In4GaN5 (C2/m)

This crystal was modelled from Sc4GaN5 (C2/m; itself made from ScN by substitution) by replacing Sc by In.

Method
The geometry is from HSE06 (420 eV cutoff) under symmetry constraints. Values from r2SCAN, the machine-learned potential PET-OMat-S and the hybrid HISS follow a separate relaxation.

Computing times, on virtual CPUs of a shared AMD EPYC server
Method | k-points | One run
HSE06 | 10×10×10 | 53 s on 16 CPUs
r2SCAN | 11×11×11 | 2.4 min on 2 CPUs
HISS | 5×5×5 | 58 s on 2 CPUs
PET-OMat-S | n/a | under 1 s on 1 CPU
One run is the wall time to compute the 10-atom cell from scratch, at fixed geometry with those k-points, plus any analysis of its bands, orbitals and charges, which differs between methods. Semilocal runs correct the energies, forces and stresses of HISS for a coarse k-mesh, and a single run's time leaves them out.

A machine-learned potential finds that this structure, once disturbed, distorts and gains at least 144 meV per atom. HISS is a doubly range-separated hybrid on PBE, with exact exchange only at middle range.

Structure
The crystal is monoclinic (C2/m). Its primitive cell in extended XYZ format, in Å:
10
Lattice="0 -3.2225 0 -5.3519 1.6112 0.0017 -1.4574 1.6112 -6.8867" pbc="T T T"
N -3.405 0 -3.443
N -5.87 1.611 -4.899
N -2.821 1.611 -6.258
N -3.989 -1.611 -0.627
N -0.939 -1.611 -1.986
In -2.424 0 -1.351
In -4.872 1.611 -2.712
In -1.937 -1.611 -4.173
In -4.385 0 -5.534
Ga 0 -1.611 0

Properties
Property | Method and value
Band gap (eV) | HSE06 gives 1.24, r2SCAN gives 0.59, HISS gives 2.25
Formation energy (eV/atom) | HSE06 gives 0.251, r2SCAN gives 0.066, PET-OMat-S gives 0.229
Volume per atom (Å³) | HSE06 gives 11.88, r2SCAN gives 12.00, PET-OMat-S gives 12.44, HISS gives 11.62
Bulk modulus (GPa) | PET-OMat-S gives 161

In HSE06 the gap is indirect.

Stability
At 0 K, PET-OMat-S finds it unstable, with imaginary vibration at the zone centre (down to 30i cm⁻¹). In HSE06 it is unstable against its elements.